Relaxed structures: ScSbTe3

In ScSbTe3 at 4 GPa, every Te atom was replaced by S or Se. Each began in the structure of ScSbTe3, and the atoms and the lattice relaxed at 4 GPa within its symmetry.

ScSbTe3 (Immm), at 4 GPa, relaxed in PBE (VASP):
{"group": "Immm", "cell": {"a": 4.102, "b": 6.064, "c": 22.888}, "sites": [["Sb", "4j", 0, 0.5, 0.2987], ["Sc", "4j", 0, 0.5, 0.0914], ["Te", "2b", 0, 0.5, 0.5], ["Te", "2c", 0, 0, 0.5], ["Te", "4i", 0, 0, 0.1109], ["Te", "4i", 0, 0, 0.3184]]}

ScSbS3 (Immm), at 4 GPa, relaxed in PBE (VASP):
{"group": "Immm", "cell": {"a": 3.616, "b": 5.1, "c": 22.212}, "sites": [["S", "2b", 0, 0.5, 0.5], ["S", "2c", 0, 0, 0.5], ["S", "4i", 0, 0, 0.1122], ["S", "4i", 0, 0, 0.3381], ["Sb", "4j", 0, 0.5, 0.3024], ["Sc", "4j", 0, 0.5, 0.0803]]}

ScSbSe3 (Immm), at 4 GPa, relaxed in PBE (VASP):
{"group": "Immm", "cell": {"a": 3.846, "b": 5.616, "c": 21.653}, "sites": [["Sb", "4j", 0, 0.5, 0.3032], ["Sc", "4j", 0, 0.5, 0.087], ["Se", "2b", 0, 0.5, 0.5], ["Se", "2c", 0, 0, 0.5], ["Se", "4i", 0, 0, 0.1081], ["Se", "4i", 0, 0, 0.3252]]}
